Relaxed structures: TiCrSi2

Films of TiCrSi2 with (100) faces were cut to different thicknesses. Each has the bulk's composition, and bare surfaces. Indices refer to the conventional cell of the ordered crystal (Imm2). On the hexagonal axes of the simpler crystal in which Ti and Cr aren't told apart, (100) is of the type {11-20}. The in-plane lattice was held at the bulk's, and all atoms relaxed.

The (100) surface of TiCrSi2 (Imm2), 4.4 Å film, relaxed in PBEsol (GPAW) (doubtful):
12
Lattice="7.7687 0 0 0 4.5888 0 0 0 15.9534" pbc="T T F"
Ti 0 2.147 6.389
Si 1.907 0.577 6.541
Si 5.862 0.577 6.541
Cr 3.884 2.023 6.961
Cr 0 0.126 7.977
Si 1.81 2.951 7.977
Si 5.959 2.951 7.977
Ti 3.884 4.473 7.977
Cr 3.884 2.023 8.992
Si 1.907 0.577 9.412
Si 5.862 0.577 9.412
Ti 0 2.147 9.564

The (100) surface of TiCrSi2 (Imm2), 5.9 Å film, relaxed in PBEsol (GPAW) (doubtful):
16
Lattice="7.7687 0 0 0 4.5888 0 0 0 17.43" pbc="T T F"
Ti 0 2.227 6.453
Si 1.916 0.597 6.592
Si 5.852 0.597 6.592
Cr 3.884 1.966 6.712
Si 2.012 2.883 7.872
Si 5.757 2.883 7.872
Cr 0 4.489 7.895
Ti 3.884 4.578 8.042
Ti 0 2.283 9.388
Cr 3.884 2.194 9.535
Si 1.872 0.588 9.559
Si 5.897 0.588 9.559
Cr 0 4.261 10.718
Si 1.968 2.891 10.838
Si 5.801 2.891 10.838
Ti 3.884 4.521 10.977

The (100) surface of TiCrSi2 (Imm2), 7.4 Å film, relaxed in PBEsol (GPAW) (doubtful):
20
Lattice="7.7687 0 0 0 4.5888 0 0 0 18.9067" pbc="T T F"
Ti 0 2.186 6.473
Si 1.919 0.587 6.577
Si 5.85 0.587 6.577
Cr 3.884 1.943 6.728
Si 1.996 2.87 7.897
Si 5.773 2.87 7.897
Cr 0 4.516 7.961
Ti 3.884 4.556 8.014
Si 1.824 0.562 9.453
Si 5.944 0.562 9.453
Cr 3.884 2.245 9.453
Ti 0 2.357 9.453
Cr 0 4.516 10.946
Ti 3.884 4.556 10.893
Si 1.996 2.87 11.01
Si 5.773 2.87 11.01
Cr 3.884 1.943 12.179
Si 1.919 0.587 12.33
Si 5.85 0.587 12.33
Ti 0 2.186 12.433

The (100) surface of TiCrSi2 (Imm2), 8.9 Å film, relaxed in PBEsol (GPAW) (doubtful):
24
Lattice="7.7687 0 0 0 4.5888 0 0 0 20.3834" pbc="T T F"
Ti 0 2.214 6.481
Si 1.92 0.589 6.574
Si 5.849 0.589 6.574
Cr 3.884 1.954 6.687
Si 2.011 2.86 7.887
Si 5.758 2.86 7.887
Cr 0 4.508 7.92
Ti 3.884 4.546 8.009
Ti 0 2.317 9.44
Si 1.835 0.548 9.46
Si 5.933 0.548 9.46
Cr 3.884 2.205 9.485
Ti 3.884 0.023 10.943
Si 2.049 2.843 10.923
Si 5.72 2.843 10.923
Cr 0 4.499 10.898
Ti 0 2.252 12.374
Si 1.874 0.566 12.496
Si 5.895 0.566 12.496
Cr 3.884 2.214 12.463
Cr 0 4.248 13.697
Si 1.964 2.883 13.809
Si 5.804 2.883 13.809
Ti 3.884 4.508 13.902
